Relaxed structures: GaSe

In a sheet of GaSe, every Ga atom was replaced by Al or In. Each began in the structure of GaSe, and the atoms and the in-plane lattice relaxed within its symmetry.

A sheet of GaSe, relaxed in LDA (GPAW):
4
Lattice="3.7143 0 0 -1.8572 3.2167 0 0 0 17.809" pbc="T T F"
Se 1.857 1.072 6.525
Ga 0 0 7.699
Ga 0 0 10.11
Se 1.857 1.072 11.284

A sheet of GaSe, relaxed in r2SCAN+SOC (VASP):
4
Lattice="3.7709 0 0 -1.8854 3.2657 0 0 0 17.809" pbc="T T F"
Se 1.885 1.089 6.529
Ga 0 0 7.685
Ga 0 0 10.124
Se 1.885 1.089 11.28

A sheet of AlSe, relaxed in r2SCAN (VASP):
4
Lattice="3.7547 0 0 -1.8774 3.2517 0 0 0 17.9258" pbc="T T F"
Se 1.877 1.084 6.534
Al 0 0 7.673
Al 0 0 10.252
Se 1.877 1.084 11.392

A sheet of AlSe, relaxed in PBEsol (ABINIT):
4
Lattice="3.72 0 0 -1.86 3.2216 0 0 0 17.9258" pbc="T T F"
Se 1.86 1.074 6.5
Al 0 0 7.673
Al 0 0 10.252
Se 1.86 1.074 11.426

A sheet of AlSe, relaxed in LDA (GPAW):
4
Lattice="3.6935 0 0 -1.8467 3.1987 0 0 0 17.9258" pbc="T T F"
Se 1.847 1.066 6.518
Al 0 0 7.684
Al 0 0 10.242
Se 1.847 1.066 11.408

A sheet of AlSe, relaxed in r2SCAN+SOC (VASP):
4
Lattice="3.7553 0 0 -1.8776 3.2521 0 0 0 17.9258" pbc="T T F"
Se 1.878 1.084 6.533
Al 0 0 7.673
Al 0 0 10.253
Se 1.878 1.084 11.392

A sheet of InSe, relaxed in r2SCAN+SOC (VASP):
4
Lattice="4.0328 0 0 -2.0164 3.4925 0 0 0 18.3532" pbc="T T F"
Se 2.016 1.164 6.511
In 0 0 7.779
In 0 0 10.575
Se 2.016 1.164 11.842

A sheet of AlSe, held on the lattice of GaSe, relaxed in r2SCAN (VASP):
4
Lattice="3.7673 0 0 -1.8837 3.2626 0 0 0 17.809" pbc="T T F"
Se 1.884 1.088 6.482
Al 0 0 7.615
Al 0 0 10.194
Se 1.884 1.088 11.327

A sheet of AlSe, held on the lattice of GaSe, relaxed in PBEsol (ABINIT):
4
Lattice="3.7462 0 0 -1.8731 3.2443 0 0 0 17.809" pbc="T T F"
Se 1.873 1.081 6.454
Al 0 0 7.615
Al 0 0 10.193
Se 1.873 1.081 11.355

A sheet of AlSe, held on the lattice of GaSe, relaxed in LDA (GPAW):
4
Lattice="3.7145 0 0 -1.8573 3.2169 0 0 0 17.809" pbc="T T F"
Se 1.857 1.072 6.47
Al 0 0 7.626
Al 0 0 10.183
Se 1.857 1.072 11.339

A sheet of AlSe, held on the lattice of GaSe, relaxed in r2SCAN+SOC (VASP):
4
Lattice="3.771 0 0 -1.8855 3.2658 0 0 0 17.809" pbc="T T F"
Se 1.885 1.089 6.483
Al 0 0 7.616
Al 0 0 10.193
Se 1.885 1.089 11.326
